Relaxed structures: HgGaAlS3Se

One point defect at a time was put into HgGaAlS3Se: Ga vacancy; Se-on-Hg antisite; H interstitial. The perfect cell has 35 atoms. Its lattice was held, and the atoms relaxed.

HgGaAlS3Se (P1), relaxed in r2SCAN+rVV10:
35
Lattice="2.6237 8.3827 -5.1777 8.3659 -2.8776 -5.1531 -8.4454 2.7413 -5.1488" pbc="T T T"
Al 2.576 5.434 -12.925
Se -1.647 7.074 -11.815
Se 3.929 7.078 -11.822
S 1.356 3.979 -11.703
Ga 2.637 2.712 -10.297
Hg -0.183 5.491 -10.315
Hg 5.393 5.495 -10.322
Hg 10.969 5.5 -10.329
Ga -3.022 8.339 -10.306
S 1.376 1.433 -8.893
S -1.631 3.952 -8.885
S 3.945 3.956 -8.892
S 9.521 3.961 -8.899
S -4.283 7.061 -8.902
S 1.293 7.066 -8.909
S -1.714 9.584 -8.901
Al -0.131 2.684 -7.762
Al 5.445 2.688 -7.769
Al -0.214 8.316 -7.778
Se 6.882 -1.3 -6.651
Se -4.354 4.324 -6.653
Se 1.222 4.328 -6.66
S -1.434 6.861 -6.556
S 4.142 6.865 -6.563
S -1.351 1.228 -6.54
S 4.226 1.233 -6.547
Hg -2.889 2.741 -5.153
Hg 2.687 2.745 -5.16
Ga -0.153 5.594 -5.15
Ga -0.07 -0.039 -5.134
Ga 5.506 -0.034 -5.141
S 4.245 -1.313 -3.738
S 1.238 1.206 -3.73
S -1.414 4.315 -3.747
Al 2.738 -0.062 -2.607

A neutral Ga vacancy in HgGaAlS3Se (P1), 35-atom cell, spin-polarized, relaxed in r2SCAN:
34
Lattice="2.6389 8.4442 -5.1973 8.4311 -2.9075 -5.1784 -8.5206 2.76 -5.1838" pbc="T T T"
Al 2.458 5.581 -13.149
Se 3.766 7.52 -12.11
Se -1.661 7.079 -11.825
S 1.81 4.2 -11.613
Hg -0.034 5.409 -10.63
Ga -3.004 8.447 -10.38
Hg 5.644 5.277 -9.818
S 4.031 3.653 -9.119
S 9.467 3.991 -9.119
S -1.479 3.82 -9.011
S 1.307 7.12 -8.955
S -4.375 7.267 -9.018
S -1.735 9.656 -8.913
S 1.213 0.791 -8.406
Al 5.535 2.68 -7.816
Al -0.215 8.351 -7.837
Al -0.248 2.483 -7.653
Se 1.178 4.215 -6.786
Se -4.394 4.509 -6.755
Se 6.95 -1.326 -6.73
S -1.472 6.934 -6.62
S 4.27 6.992 -6.619
S 4.325 1.258 -6.537
S -1.629 1.307 -6.382
Ga -0.209 5.549 -5.313
Hg 2.568 8.383 -5.333
Ga 5.615 -0.043 -5.203
Hg 2.776 2.833 -5.205
Ga -0.23 0.13 -5.073
Hg -3.167 2.996 -5.09
S 4.242 -1.223 -3.803
S 1.259 1.299 -3.784
S -1.379 4.318 -3.772
Al 2.772 0.074 -2.632

A neutral Ga vacancy in HgGaAlS3Se (P1), 35-atom cell, spin-polarized, relaxed in PBEsol:
34
Lattice="2.6006 8.3374 -5.1708 8.3244 -2.8766 -5.1536 -8.412 2.7298 -5.1573" pbc="T T T"
Al 2.415 5.497 -13.079
Se 3.761 7.404 -12.042
Se -1.611 7 -11.813
S 1.758 4.104 -11.549
Hg -0.053 5.335 -10.523
Ga -2.972 8.337 -10.348
Hg 5.601 5.202 -9.775
S 3.956 3.577 -9.139
S 9.311 3.97 -9.047
S -4.299 7.136 -8.95
S -1.493 3.834 -8.929
S 1.296 6.994 -8.898
S -1.734 9.573 -8.871
S 1.246 0.775 -8.372
Al 5.46 2.616 -7.802
Al -0.21 8.269 -7.793
Al -0.232 2.457 -7.622
Se 1.214 4.19 -6.782
Se 6.911 -1.277 -6.698
Se -4.342 4.531 -6.679
S -1.493 6.845 -6.595
S 4.158 6.883 -6.608
S 4.216 1.208 -6.532
S -1.641 1.243 -6.404
Ga -0.203 5.472 -5.291
Hg 2.543 8.287 -5.261
Ga 5.533 -0.036 -5.169
Hg 2.741 2.782 -5.167
Ga -0.221 0.118 -5.062
Hg -3.103 2.946 -5.122
S -1.335 4.206 -3.752
S 4.197 -1.212 -3.733
S 1.199 1.336 -3.742
Al 2.724 0.119 -2.576

A neutral Ga vacancy in HgGaAlS3Se (P1), 35-atom cell, spin-polarized, relaxed in r2SCAN+rVV10:
34
Lattice="2.6237 8.3827 -5.1777 8.3659 -2.8776 -5.1531 -8.4454 2.7413 -5.1488" pbc="T T T"
Al 2.45 5.532 -13.072
Se 3.787 7.452 -12.029
Se -1.621 7.043 -11.782
S 1.745 4.108 -11.602
Hg -0.035 5.356 -10.542
Ga -2.965 8.393 -10.336
Hg 5.57 5.255 -9.793
S 3.968 3.612 -9.1
S 9.395 3.997 -9.055
S -4.3 7.203 -8.952
S -1.482 3.826 -8.93
S 1.318 7.049 -8.906
S -1.712 9.61 -8.866
S 1.261 0.789 -8.345
Al 5.489 2.665 -7.79
Al -0.197 8.298 -7.797
Al -0.222 2.476 -7.609
Se 1.204 4.212 -6.761
Se 6.924 -1.287 -6.696
Se -4.346 4.517 -6.712
S -1.469 6.883 -6.597
S 4.219 6.932 -6.608
S 4.276 1.24 -6.52
S -1.62 1.275 -6.378
Ga -0.195 5.52 -5.282
Hg 2.573 8.342 -5.286
Ga 5.568 -0.033 -5.174
Hg 2.767 2.815 -5.17
Hg -3.125 2.978 -5.083
Ga -0.22 0.126 -5.049
S 4.208 -1.214 -3.772
S 1.228 1.324 -3.752
S -1.345 4.274 -3.749
Al 2.741 0.095 -2.609

A neutral Se-on-Hg antisite in HgGaAlS3Se (P1), 35-atom cell, relaxed in r2SCAN:
35
Lattice="2.6389 8.4442 -5.1973 8.4311 -2.9075 -5.1784 -8.5206 2.76 -5.1838" pbc="T T T"
Al 2.645 5.376 -12.996
Se -1.688 7.113 -11.914
Se 3.948 7.187 -11.845
S 1.408 4.002 -11.722
Hg -0.181 5.572 -10.398
Ga -3.021 8.389 -10.357
Ga 2.64 2.644 -10.342
Hg 11.008 5.485 -10.344
Se 5.016 6.045 -9.978
S -1.627 3.953 -8.99
S -4.269 7.079 -8.953
S 1.33 7.119 -9.002
S 1.321 1.395 -8.948
S 3.887 3.853 -8.899
S 9.662 3.883 -8.913
S -1.683 9.578 -8.938
Al 5.509 2.694 -7.87
Al -0.138 2.703 -7.816
Al -0.216 8.263 -7.782
Se 6.973 -1.399 -6.73
Se -4.428 4.303 -6.69
Se 1.252 4.296 -6.691
S 4.324 1.234 -6.611
S -1.41 1.29 -6.594
S -1.386 6.858 -6.566
S 4.197 6.917 -6.541
Ga 5.665 -0.024 -5.287
Ga -0.141 0.056 -5.17
Hg 2.772 2.752 -5.231
Ga -0.134 5.616 -5.227
Hg -2.95 2.79 -5.109
S 4.205 -1.209 -3.896
S 1.253 1.24 -3.791
S -1.4 4.342 -3.781
Al 2.69 -0.053 -2.622

A neutral Se-on-Hg antisite in HgGaAlS3Se (P1), 35-atom cell, relaxed in PBEsol:
35
Lattice="2.6006 8.3374 -5.1708 8.3244 -2.8766 -5.1536 -8.412 2.7298 -5.1573" pbc="T T T"
Al 2.599 5.307 -12.935
Se -1.625 7.051 -11.87
Se 3.931 7.091 -11.803
S 1.329 3.92 -11.694
Ga 2.596 2.603 -10.311
Hg 10.877 5.413 -10.299
Hg -0.172 5.497 -10.334
Ga -2.984 8.284 -10.301
Se 4.932 5.936 -9.884
S 1.329 1.344 -8.874
S 9.508 3.874 -8.853
S -1.634 3.954 -8.924
S -4.195 6.95 -8.884
S 1.337 6.992 -8.938
S -1.685 9.504 -8.873
S 3.789 3.852 -8.83
Al -0.138 2.681 -7.773
Al 5.434 2.664 -7.823
Al -0.209 8.17 -7.742
Se 6.942 -1.351 -6.729
Se -4.344 4.269 -6.689
Se 1.271 4.28 -6.673
S 4.219 1.197 -6.595
S -1.433 1.253 -6.584
S -1.425 6.787 -6.535
S 4.096 6.791 -6.529
Ga 5.596 -0.027 -5.264
Ga -0.134 0.045 -5.161
Hg 2.735 2.721 -5.189
Ga -0.145 5.558 -5.203
Hg -2.909 2.756 -5.101
S 4.233 -1.256 -3.835
S 1.226 1.245 -3.764
S -1.373 4.26 -3.749
Al 2.667 -0.09 -2.637

A neutral Se-on-Hg antisite in HgGaAlS3Se (P1), 35-atom cell, relaxed in r2SCAN+rVV10:
35
Lattice="2.6237 8.3827 -5.1777 8.3659 -2.8776 -5.1531 -8.4454 2.7413 -5.1488" pbc="T T T"
Al 2.634 5.343 -12.929
Se -1.644 7.085 -11.86
Se 3.944 7.145 -11.799
S 1.38 3.96 -11.681
Ga 2.623 2.63 -10.297
Hg -0.165 5.535 -10.339
Hg 10.93 5.454 -10.299
Ga -2.987 8.333 -10.301
Se 4.979 5.996 -9.917
S 1.337 1.38 -8.881
S 9.577 3.885 -8.858
S -1.621 3.958 -8.927
S -4.205 7.011 -8.891
S 1.346 7.058 -8.945
S -1.673 9.533 -8.879
S 3.844 3.852 -8.844
Al -0.131 2.695 -7.772
Al 5.472 2.682 -7.83
Al -0.206 8.209 -7.741
Se 6.944 -1.361 -6.709
Se -4.368 4.285 -6.667
Se 1.261 4.291 -6.663
S 4.271 1.215 -6.597
S -1.415 1.269 -6.578
S -1.398 6.811 -6.538
S 4.15 6.852 -6.529
Ga 5.622 -0.015 -5.262
Hg 2.757 2.736 -5.202
Ga -0.135 5.585 -5.198
Ga -0.137 0.059 -5.148
Hg -2.918 2.77 -5.083
S 4.219 -1.224 -3.855
S 1.241 1.247 -3.765
S -1.367 4.296 -3.749
Al 2.679 -0.064 -2.62

A neutral H interstitial in HgGaAlS3Se (P1), 35-atom cell, relaxed in r2SCAN:
36
Lattice="2.6389 8.4442 -5.1973 8.4311 -2.9075 -5.1784 -8.5206 2.76 -5.1838" pbc="T T T"
Al 2.541 5.48 -13.044
Se 3.839 7.182 -11.966
Se -1.717 7.149 -11.9
S 1.287 4.072 -11.805
Hg 5.595 5.806 -10.625
Ga 2.47 2.658 -10.501
Ga -3.087 8.417 -10.367
Hg -0.245 5.591 -10.335
S 4.119 3.852 -9.186
S 1.332 1.454 -8.98
S 9.559 3.979 -8.983
S -4.36 7.149 -8.965
S 1.291 7.152 -8.982
S -1.752 9.637 -8.97
S -1.667 3.98 -8.95
H 3.334 4.522 -8.306
Al -0.224 8.391 -7.858
Al -0.171 2.705 -7.838
Al 5.562 2.65 -7.746
Se 6.894 -1.301 -6.718
Se 1.197 4.33 -6.721
Se -4.464 4.364 -6.738
S -1.387 1.272 -6.599
S 4.264 1.258 -6.583
S -1.441 6.922 -6.647
S 4.174 6.919 -6.621
Ga -0.114 -0.001 -5.201
Ga 5.559 -0.014 -5.179
Hg -2.978 2.77 -5.213
Hg 2.684 2.774 -5.156
Ga -0.165 5.666 -5.224
Hg 2.567 8.433 -5.249
S 1.233 1.182 -3.784
S -1.457 4.378 -3.842
S 4.308 -1.283 -3.747
Al 2.739 -0.069 -2.661

A neutral H interstitial in HgGaAlS3Se (P1), 35-atom cell, relaxed in PBEsol:
36
Lattice="2.6006 8.3374 -5.1708 8.3244 -2.8766 -5.1536 -8.412 2.7298 -5.1573" pbc="T T T"
Al 2.509 5.412 -12.98
Se -1.647 7.087 -11.862
Se 3.835 7.118 -11.926
S 1.224 3.998 -11.773
Ga 2.441 2.617 -10.454
Hg 5.5 5.71 -10.536
Hg -0.235 5.513 -10.291
Ga -3.049 8.313 -10.321
S 4.056 3.83 -9.129
S 1.339 1.389 -8.915
S -1.67 3.972 -8.886
S 9.417 3.971 -8.921
S -4.283 7.02 -8.901
S 1.287 7.023 -8.916
S -1.758 9.565 -8.908
H 3.23 4.456 -8.217
Al -0.17 2.669 -7.803
Al -0.231 8.294 -7.817
Al 5.499 2.609 -7.701
Se 6.853 -1.259 -6.712
Se -4.358 4.335 -6.732
Se 1.225 4.298 -6.713
S -1.415 1.235 -6.586
S 4.165 1.214 -6.57
S -1.477 6.823 -6.627
S 4.072 6.807 -6.609
Ga -0.115 -0.002 -5.177
Ga 5.488 -0.024 -5.157
Hg -2.936 2.743 -5.184
Ga -0.163 5.605 -5.202
Hg 2.538 8.332 -5.226
Hg 2.658 2.735 -5.137
S -1.407 4.28 -3.805
S 4.271 -1.318 -3.711
S 1.194 1.211 -3.747
Al 2.704 -0.069 -2.65

A neutral H interstitial in HgGaAlS3Se (P1), 35-atom cell, relaxed in r2SCAN+rVV10:
36
Lattice="2.6237 8.3827 -5.1777 8.3659 -2.8776 -5.1531 -8.4454 2.7413 -5.1488" pbc="T T T"
Al 2.53 5.451 -12.976
Se 3.838 7.152 -11.915
S 1.263 4.034 -11.765
Se -1.673 7.116 -11.846
Hg 5.557 5.76 -10.559
Ga 2.456 2.65 -10.446
Hg -0.229 5.552 -10.281
Ga -3.052 8.359 -10.314
S 4.09 3.849 -9.138
S 1.35 1.436 -8.916
S -1.661 3.978 -8.888
S 9.472 3.982 -8.931
S -4.298 7.085 -8.903
S 1.31 7.087 -8.925
S -1.742 9.589 -8.912
H 3.31 4.524 -8.252
Al -0.165 2.689 -7.795
Al -0.215 8.33 -7.819
Al 5.526 2.633 -7.709
Se 6.861 -1.27 -6.694
Se 1.212 4.314 -6.698
Se -4.401 4.35 -6.708
S 4.212 1.235 -6.572
S -1.392 1.25 -6.579
S -1.445 6.854 -6.633
S 4.127 6.853 -6.612
Ga -0.11 0.005 -5.171
Ga 5.515 -0.009 -5.156
Hg -2.949 2.751 -5.181
Ga -0.159 5.627 -5.202
Hg 2.558 8.37 -5.226
Hg 2.674 2.752 -5.135
S -1.417 4.325 -3.811
S 4.294 -1.286 -3.713
S 1.212 1.2 -3.75
Al 2.719 -0.065 -2.647
